Relaxed structures: Be2Cd2HgTe5

In Be2Cd2HgTe5, every Te atom was replaced by S or Se. Each began in the structure of Be2Cd2HgTe5, and the atoms and the lattice relaxed within its symmetry.

Be2Cd2HgTe5 (R3m), relaxed in PBEsol:
{"group": "R3m", "cell": {"a": 4.325, "c": 54.134}, "sites": [["Be", "3a", 0, 0, 0.2043], ["Be", "3a", 0, 0, 0.5954], ["Cd", "3a", 0, 0, 0.8051], ["Cd", "3a", 0, 0, 0.9929], ["Hg", "3a", 0, 0, 0.3987], ["Te", "3a", 0, 0, 0.1599], ["Te", "3a", 0, 0, 0.3477], ["Te", "3a", 0, 0, 0.5506], ["Te", "3a", 0, 0, 0.754], ["Te", "3a", 0, 0, 0.9414]]}

Be2Cd2HgTe5 (R3m), relaxed in r2SCAN:
{"group": "R3m", "cell": {"a": 4.368, "c": 54.699}, "sites": [["Be", "3a", 0, 0, 0.2041], ["Be", "3a", 0, 0, 0.5952], ["Cd", "3a", 0, 0, 0.8051], ["Cd", "3a", 0, 0, 0.993], ["Hg", "3a", 0, 0, 0.3987], ["Te", "3a", 0, 0, 0.1598], ["Te", "3a", 0, 0, 0.3478], ["Te", "3a", 0, 0, 0.5506], ["Te", "3a", 0, 0, 0.754], ["Te", "3a", 0, 0, 0.9416]]}

Be2Cd2HgS5 (R3m), relaxed in r2SCAN:
{"group": "R3m", "cell": {"a": 3.836, "c": 49.052}, "sites": [["Be", "3a", 0, 0, 0.4067], ["Be", "3a", 0, 0, 0.7951], ["Cd", "3a", 0, 0, 0.0094], ["Cd", "3a", 0, 0, 0.1934], ["Hg", "3a", 0, 0, 0.6024], ["S", "3a", 0, 0, 0.0605], ["S", "3a", 0, 0, 0.244], ["S", "3a", 0, 0, 0.4488], ["S", "3a", 0, 0, 0.6528], ["S", "3a", 0, 0, 0.837]]}

Be2Cd2HgSe5 (R3m), relaxed in r2SCAN:
{"group": "R3m", "cell": {"a": 4.036, "c": 51.224}, "sites": [["Be", "3a", 0, 0, 0.406], ["Be", "3a", 0, 0, 0.7953], ["Cd", "3a", 0, 0, 0.0086], ["Cd", "3a", 0, 0, 0.1938], ["Hg", "3a", 0, 0, 0.602], ["Se", "3a", 0, 0, 0.0598], ["Se", "3a", 0, 0, 0.2446], ["Se", "3a", 0, 0, 0.4491], ["Se", "3a", 0, 0, 0.6527], ["Se", "3a", 0, 0, 0.8381]]}
